Trigonal K3ScNb2O8 from first principles

This crystal was derived from K3LuV2O8 (P-3m1) by replacing V by Nb, then replacing Lu by Sc.

How was it computed?
Our DFT code relaxed the cell in r2SCAN, with our DFT code's soft PAW datasets, plane waves to 500 eV, Gaussian smearing of 0.02 eV. That geometry also served for the hybrid HSE06 (VASP) and the hybrid B3LYP+SOC (our DFT code). A copy was also relaxed with PBEsol (our DFT code).

Computing times, on virtual CPUs of a shared AMD EPYC server
Method | k-points | One run
r2SCAN (our DFT code) | 5×5×4 | 32 s on 1 CPU
PBEsol (our DFT code) | 5×5×4 | 21 s on 1 CPU
r2SCAN+D3(BJ)-ATM (our DFT code) | 5×5×4 | 19 s on 1 CPU
SCAN+rVV10 (VASP) | 5×5×4 | not given
HSE06 (VASP) | 3×3×2 | not given
B3LYP+SOC (our DFT code) | 3×3×2 | 2.8 min on 2 CPUs
HSE06+BSE (VASP) | 4×4×3 | not given
One run is the wall time to compute the 14-atom cell from scratch, at fixed geometry with those k-points, plus any analysis of its bands, orbitals and charges, which differs between methods. The time of a method with +BSE in its name includes its semilocal bands and screening, but not the run whose gap it borrows.

B3LYP is a global hybrid with parameters that were fitted to molecules.

What does the calculation predict?
Property | Method and value
Band gap (eV) | r2SCAN gives 4.44, HSE06 gives 5.59, PBEsol gives 3.93, B3LYP+SOC gives 5.85
Formation energy (eV/atom) | r2SCAN gives −2.823, PBEsol gives −2.633
Volume per atom (Å³) | r2SCAN gives 16.32, PBEsol gives 16.19
Bulk modulus (GPa) | PBEsol gives 47
Harmonic-mean electron mass (m_e) | r2SCAN gives 1.050, PBEsol gives 1.009
Harmonic-mean hole mass (m_e) | r2SCAN gives 2.87, PBEsol gives 2.80

In r2SCAN the gap is indirect; the valence edge is mainly O p; the conduction edge is mainly Nb d and Sc d. Excitons were added by the Bethe-Salpeter equation (HSE06+BSE, in VASP), on PBEsol bands moved rigidly to the gap of HSE06. In tests, such excitons' binding energies lay up to 35% above those of published calculations. The ions are held still. In a polar crystal their screening weakens the real binding, at times severalfold if it is well under 1 eV. The equation's k-mesh and limited bands can put its refractive index 5% off, or 10% near the absorption edge. HSE06's gap is often 1 to 3 eV too narrow in a wide-gap crystal, and about 1 eV in a thin film, which puts the excitons too low by as much, and an index up to 15% too high. In HSE06+BSE, the lowest direct exciton's binding energy is 1.32 eV, the lowest bright exciton's energy is 4.47 eV and the mean refractive index at 589 nm is 1.94. The binding energy counts from the smallest direct gap, and that exciton is dark or weak.

What is known of its stability?
At 0 K, r2SCAN finds a vibration that is very soft or unstable.

Where are the atoms?
{"space_group": "P-3m1 (No. 164)", "abc_angstrom": [5.929, 5.929, 7.502], "angles": [90, 90, 120], "sites": [["O", "2d", 0.3333, 0.6667, 0.0028], ["O", "6i", 0.3299, 0.1649, 0.3306], ["K", "1a", 0, 0, 0], ["K", "2d", 0.3333, 0.6667, 0.3352], ["Nb", "2d", 0.6667, 0.3333, 0.2359], ["Sc", "1b", 0, 0, 0.5]]}

Sc has 6 O at 2.12 Å; Nb has 4 O at 1.79 to 1.87 Å.